Relaxed structures: ZrRhAu

Films of ZrRhAu were cut with (100) or (110) faces. Each has the bulk's composition, and bare surfaces. The in-plane lattice was held at the bulk's, and all atoms relaxed.

The (100) surface of ZrRhAu (I4mm), 8.5 Å film, relaxed in r2SCAN:
15
Lattice="8.8874 0 0 0 3.4448 0 0 0 19.8379" pbc="T T F"
Au 7.399 1.722 6.458
Zr 4.261 1.722 6.625
Rh 1.495 1.722 6.71
Rh 5.669 0 7.89
Zr 0.037 0 8.156
Au 2.894 0 8.378
Rh 1.158 1.722 9.919
Zr 4.533 1.722 9.919
Au 7.274 1.722 9.919
Au 2.894 0 11.46
Zr 0.037 0 11.682
Rh 5.669 0 11.948
Rh 1.495 1.722 13.128
Zr 4.261 1.722 13.212
Au 7.399 1.722 13.379

The (100) surface of ZrRhAu (I4mm), 8.5 Å film, relaxed in PBEsol:
15
Lattice="8.8047 0 0 0 3.4192 0 0 0 19.8379" pbc="T T F"
Au 7.318 1.71 6.49
Zr 4.249 1.71 6.644
Rh 1.456 1.71 6.727
Rh 5.636 0 7.955
Zr 0.023 0 8.17
Au 2.867 0 8.362
Rh 1.171 1.71 9.919
Zr 4.474 1.71 9.919
Au 7.208 1.71 9.919
Au 2.867 0 11.476
Zr 0.023 0 11.668
Rh 5.636 0 11.883
Rh 1.456 1.71 13.111
Zr 4.249 1.71 13.193
Au 7.318 1.71 13.348

The (110) surface of ZrRhAu (I4mm), 12.1 Å film, relaxed in r2SCAN:
15
Lattice="5.0675 0.0037 0 -2.3447 4.2703 0 0 0 22.6703" pbc="T T F"
Au 1.318 0.724 6.385
Zr 3.879 2.13 6.509
Rh 1.577 3.645 6.689
Rh 2.786 1.53 8.785
Zr 0.015 0.008 8.902
Au 0.19 2.883 8.929
Au 1.393 0.765 11.335
Zr 3.891 2.136 11.335
Rh 1.617 3.667 11.335
Au 0.19 2.883 13.741
Zr 0.015 0.008 13.768
Rh 2.786 1.53 13.886
Rh 1.577 3.645 15.981
Zr 3.879 2.13 16.161
Au 1.318 0.724 16.285

The (110) surface of ZrRhAu (I4mm), 12.1 Å film, relaxed in PBEsol:
15
Lattice="5.0226 -0.0004 0 -2.3274 4.2386 0 0 0 22.6703" pbc="T T F"
Au 1.312 0.721 6.436
Zr 3.856 2.117 6.529
Rh 1.55 3.609 6.726
Rh 2.749 1.51 8.802
Zr 0.023 0.012 8.92
Au 0.183 2.859 8.952
Au 1.383 0.759 11.335
Zr 3.856 2.117 11.335
Rh 1.591 3.632 11.335
Zr 0.023 0.012 13.75
Au 0.183 2.859 13.719
Rh 2.749 1.51 13.869
Rh 1.55 3.609 15.944
Zr 3.856 2.117 16.141
Au 1.312 0.721 16.235
